Relaxed structures: TaGe2

In TaGe2, one Ge atom in 18 was replaced by Ni, Zn or Pb. All runs used one cell of 27 atoms, in which the atoms and the lattice relaxed.

Ni substituting for Ge in TaGe2 (P3212), 1 in 18, relaxed in r2SCAN:
27
Lattice="-2.4581 -4.2814 6.7664 4.9406 0 6.7756 -2.4581 4.2814 6.7664" pbc="T T T"
Ge -1.241 -0.682 4.469
Ge 1.199 0.675 4.542
Ta -1.229 2.125 4.511
Ge -0.196 -1.521 6.733
Ni -2.458 -2.854 6.766
Ta 2.469 -0.021 6.771
Ta -2.458 0.051 6.766
Ge -0.003 1.4 6.781
Ge -2.458 3.067 6.766
Ge 3.819 0.756 8.907
Ge 1.208 -0.709 8.976
Ge -1.202 0.692 9.045
Ta 1.252 2.139 9.012
Ge -1.252 3.585 9.035
Ta -1.192 -2.151 9.098
Ta 1.216 -2.151 11.211
Ge -1.183 -0.709 11.333
Ge 1.227 0.692 11.264
Ta -1.227 2.139 11.296
Ge 1.276 3.585 11.273
Ge -3.795 0.756 11.402
Ta -2.444 -0.021 13.537
Ge 0.028 1.4 13.528
Ge 0.22 -1.521 13.576
Ge 1.265 -0.682 15.84
Ge -1.174 0.675 15.766
Ta 1.253 2.125 15.797

Ni substituting for Ge in TaGe2 (P3212), 1 in 18, relaxed in PBEsol:
27
Lattice="-2.4436 -4.2562 6.7522 4.9119 0 6.7615 -2.4436 4.2562 6.7522" pbc="T T T"
Ge -1.236 -0.678 4.458
Ge 1.196 0.676 4.53
Ta -1.222 2.112 4.501
Ge -0.183 -1.508 6.719
Ni -2.444 -2.834 6.752
Ta -2.444 0.044 6.752
Ta 2.455 -0.02 6.754
Ge -0.003 1.395 6.766
Ge -2.444 3.042 6.752
Ge 3.792 0.753 8.888
Ge 1.208 -0.708 8.959
Ge -1.198 0.689 9.024
Ta 1.243 2.127 8.995
Ge -1.238 3.56 9.017
Ta -1.188 -2.138 9.07
Ta 1.212 -2.138 11.196
Ge 1.223 0.689 11.242
Ge 1.263 3.56 11.249
Ge -1.183 -0.708 11.307
Ta -1.218 2.127 11.271
Ge -3.767 0.753 11.378
Ge 0.208 -1.508 13.547
Ta -2.43 -0.02 13.512
Ge 0.028 1.395 13.5
Ge -1.171 0.676 15.736
Ge 1.261 -0.678 15.808
Ta 1.247 2.112 15.765

Ni substituting for Ge in TaGe2 (P3212), 1 in 18, relaxed in HSE06:
27
Lattice="-2.4551 -4.2748 6.7587 4.9337 0 6.7675 -2.4551 4.2748 6.7587" pbc="T T T"
Ge -1.241 -0.681 4.461
Ge 1.192 0.671 4.538
Ta -1.234 2.117 4.507
Ge -0.199 -1.516 6.727
Ni -2.455 -2.845 6.759
Ta 2.458 -0.021 6.764
Ta -2.455 0.063 6.759
Ge -0.003 1.399 6.773
Ge -2.455 3.072 6.759
Ge 3.816 0.755 8.891
Ge 1.208 -0.709 8.964
Ge -1.196 0.689 9.035
Ta 1.254 2.135 9.002
Ge -1.248 3.58 9.024
Ta -1.18 -2.151 9.095
Ta 1.204 -2.151 11.19
Ge -1.184 -0.709 11.321
Ge 1.219 0.689 11.25
Ta -1.231 2.135 11.283
Ge 1.272 3.58 11.261
Ge -3.792 0.755 11.394
Ta -2.434 -0.021 13.521
Ge 0.026 1.399 13.512
Ge 0.222 -1.516 13.558
Ge -1.168 0.671 15.747
Ge 1.265 -0.681 15.824
Ta 1.258 2.117 15.778

Zn substituting for Ge in TaGe2 (P3212), 1 in 18, relaxed in r2SCAN:
27
Lattice="-2.4667 -4.2968 6.7551 4.965 0 6.7668 -2.4667 4.2968 6.7551" pbc="T T T"
Ge -1.238 -0.708 4.494
Ge 1.204 0.678 4.523
Ta -1.23 2.132 4.5
Zn -2.467 -2.86 6.755
Ge -0.078 -1.455 6.759
Ta 2.462 -0.026 6.768
Ta -2.467 0.078 6.755
Ge 0.01 1.406 6.764
Ge -2.467 2.95 6.755
Ge 1.226 -0.696 8.991
Ge -1.194 0.701 9.025
Ge 3.799 0.716 8.962
Ta 1.26 2.152 9.005
Ge -1.258 3.61 9.007
Ta -1.187 -2.149 9.081
Ta 1.219 -2.149 11.196
Ge -1.194 -0.696 11.285
Ge -3.767 0.716 11.315
Ge 1.226 0.701 11.252
Ta -1.228 2.152 11.272
Ge 1.289 3.61 11.27
Ge 0.11 -1.455 13.518
Ta -2.431 -0.026 13.509
Ge 0.022 1.406 13.512
Ge 1.27 -0.708 15.783
Ge -1.172 0.678 15.754
Ta 1.262 2.132 15.777

Zn substituting for Ge in TaGe2 (P3212), 1 in 18, relaxed in PBEsol:
27
Lattice="-2.4517 -4.2706 6.7437 4.9345 0 6.7552 -2.4517 4.2706 6.7437" pbc="T T T"
Ge -1.233 -0.703 4.485
Ge 1.202 0.679 4.513
Ta -1.224 2.12 4.493
Zn -2.452 -2.84 6.744
Ge -0.074 -1.448 6.746
Ta -2.452 0.07 6.744
Ge -2.452 2.93 6.744
Ta 2.449 -0.025 6.753
Ge 0.009 1.4 6.753
Ge 3.77 0.715 8.946
Ge 1.224 -0.696 8.977
Ge -1.192 0.698 9.008
Ta 1.25 2.139 8.991
Ge -1.244 3.583 8.993
Ta -1.184 -2.137 9.058
Ta 1.215 -2.137 11.185
Ge 1.223 0.698 11.234
Ge 1.275 3.583 11.249
Ge -1.193 -0.696 11.265
Ge -3.739 0.715 11.297
Ta -1.219 2.139 11.252
Ge 0.105 -1.448 13.497
Ta -2.418 -0.025 13.489
Ge 0.022 1.4 13.49
Ge -1.171 0.679 15.729
Ta 1.255 2.12 15.75
Ge 1.264 -0.703 15.757

Zn substituting for Ge in TaGe2 (P3212), 1 in 18, relaxed in HSE06:
27
Lattice="-2.4652 -4.2924 6.7462 4.9599 0 6.7571 -2.4652 4.2924 6.7462" pbc="T T T"
Ge -1.237 -0.708 4.489
Ge 1.199 0.675 4.517
Ta -1.231 2.13 4.494
Zn -2.465 -2.858 6.746
Ta -2.465 0.085 6.746
Ge -2.465 2.946 6.746
Ge -0.074 -1.447 6.752
Ta 2.457 -0.026 6.76
Ge 0.01 1.404 6.756
Ge 1.224 -0.694 8.98
Ge -1.19 0.7 9.012
Ge 3.794 0.711 8.954
Ta 1.261 2.149 8.992
Ge -1.257 3.607 8.995
Ta -1.181 -2.148 9.074
Ta 1.211 -2.148 11.176
Ge 1.219 0.7 11.237
Ge -1.195 -0.694 11.27
Ge -3.764 0.711 11.295
Ta -1.232 2.149 11.257
Ge 1.287 3.607 11.255
Ge 0.103 -1.447 13.498
Ta -2.428 -0.026 13.489
Ge 0.02 1.404 13.494
Ge -1.169 0.675 15.733
Ge 1.266 -0.708 15.76
Ta 1.26 2.13 15.755

Pb substituting for Ge in TaGe2 (P3212), 1 in 18, relaxed in r2SCAN:
27
Lattice="-2.4948 -4.3449 6.7878 5.0216 0 6.7996 -2.4948 4.3449 6.7878" pbc="T T T"
Ge 1.229 0.686 4.542
Ta -1.225 2.186 4.52
Ge -1.232 -0.728 4.555
Pb -2.495 -2.904 6.788
Ge 0.041 -1.404 6.824
Ta 2.47 -0.039 6.804
Ta -2.495 0.091 6.788
Ge 0.017 1.432 6.792
Ge -2.495 2.853 6.788
Ge 1.237 -0.68 9.056
Ge -1.206 0.72 9.056
Ge 3.733 0.664 9.141
Ta 1.274 2.178 9.051
Ge -1.255 3.635 9.056
Ta -1.168 -2.155 9.16
Ta 1.2 -2.155 11.216
Ge -3.701 0.664 11.234
Ge -1.205 -0.68 11.319
Ge 1.238 0.72 11.319
Ta -1.242 2.178 11.324
Ge 1.287 3.635 11.319
Ge -0.009 -1.404 13.551
Ta -2.438 -0.039 13.571
Ge 0.015 1.432 13.583
Ge 1.264 -0.728 15.82
Ge -1.197 0.686 15.834
Ta 1.257 2.186 15.855

Pb substituting for Ge in TaGe2 (P3212), 1 in 18, relaxed in PBEsol:
27
Lattice="-2.478 -4.318 6.7764 4.9902 0 6.789 -2.478 4.318 6.7764" pbc="T T T"
Ge -1.227 -0.728 4.548
Ge 1.224 0.686 4.535
Ta -1.219 2.171 4.515
Pb -2.478 -2.885 6.776
Ge 0.042 -1.399 6.812
Ta 2.456 -0.036 6.793
Ta -2.478 0.086 6.776
Ge 0.018 1.426 6.782
Ge -2.478 2.837 6.776
Ge 1.233 -0.679 9.041
Ge -1.204 0.718 9.042
Ta 1.267 2.165 9.038
Ge -1.244 3.612 9.041
Ta -1.165 -2.141 9.14
Ge 3.71 0.663 9.125
Ta 1.199 -2.141 11.202
Ge -3.676 0.663 11.217
Ge -1.199 -0.679 11.301
Ge 1.238 0.718 11.3
Ta -1.232 2.165 11.304
Ge 1.278 3.612 11.301
Ge -0.008 -1.399 13.53
Ta -2.422 -0.036 13.549
Ge 0.016 1.426 13.56
Ge 1.261 -0.728 15.794
Ge -1.19 0.686 15.807
Ta 1.253 2.171 15.827

Pb substituting for Ge in TaGe2 (P3212), 1 in 18, relaxed in HSE06:
27
Lattice="-2.4906 -4.3367 6.7771 5.012 0 6.7884 -2.4906 4.3367 6.7771" pbc="T T T"
Ge -1.228 -0.726 4.548
Ge 1.227 0.684 4.536
Ta -1.22 2.183 4.513
Pb -2.491 -2.897 6.777
Ge 0.039 -1.398 6.813
Ta 2.47 -0.039 6.796
Ta -2.491 0.09 6.777
Ge 0.016 1.427 6.781
Ge -2.491 2.85 6.777
Ge 1.233 -0.679 9.042
Ge -1.204 0.718 9.043
Ta 1.272 2.173 9.034
Ge -1.255 3.628 9.042
Ta -1.167 -2.153 9.143
Ge 3.732 0.665 9.124
Ta 1.198 -2.153 11.199
Ge -3.701 0.665 11.219
Ge -1.202 -0.679 11.301
Ge 1.234 0.718 11.3
Ta -1.242 2.173 11.309
Ge 1.286 3.628 11.301
Ge -0.008 -1.398 13.53
Ta -2.439 -0.039 13.546
Ge 0.014 1.427 13.561
Ge 1.259 -0.726 15.795
Ge -1.196 0.684 15.807
Ta 1.251 2.183 15.829
